Relaxed structures: ScInGa2O6

In ScInGa2O6, every Sc atom was replaced by Al, Y or Lu. Each began in the structure of ScInGa2O6, and the atoms and the lattice relaxed within its symmetry.

AlInGa2O6 (R3), relaxed in PBEsol (VASP):
{"group": "R3", "cell": {"a": 5.089, "c": 13.478}, "sites": [["Al", "3a", 0, 0, 0.8526], ["Ga", "3a", 0, 0, 0.3522], ["Ga", "3a", 0, 0, 0.6422], ["In", "3a", 0, 0, 0.1354], ["O", "9b", 0.0256, 0.3391, 0.9204], ["O", "9b", 0.0679, 0.7039, 0.4188]]}

YInGa2O6 (R3), relaxed in PBEsol (VASP):
{"group": "R3", "cell": {"a": 5.286, "c": 14.303}, "sites": [["Ga", "3a", 0, 0, 0.3497], ["Ga", "3a", 0, 0, 0.6511], ["In", "3a", 0, 0, 0.8623], ["O", "9b", 0.021, 0.6445, 0.9224], ["O", "9b", 0.0601, 0.3542, 0.4117], ["Y", "3a", 0, 0, 0.1346]]}

LuInGa2O6 (R3), relaxed in PBEsol (VASP):
{"group": "R3", "cell": {"a": 5.247, "c": 14.206}, "sites": [["Ga", "3a", 0, 0, 0.3493], ["Ga", "3a", 0, 0, 0.6488], ["In", "3a", 0, 0, 0.1376], ["Lu", "3a", 0, 0, 0.861], ["O", "9b", 0.0218, 0.3814, 0.922], ["O", "9b", 0.0475, 0.6925, 0.4125]]}

AlInGa2O6 (R3), held on the lattice of ScInGa2O6, relaxed in PBEsol (VASP):
{"group": "R3", "cell": {"a": 5.192, "c": 14.035}, "sites": [["Al", "3a", 0, 0, 0.8529], ["Ga", "3a", 0, 0, 0.3534], ["Ga", "3a", 0, 0, 0.6441], ["In", "3a", 0, 0, 0.1394], ["O", "9b", 0.024, 0.3396, 0.9193], ["O", "9b", 0.065, 0.6997, 0.4174]]}
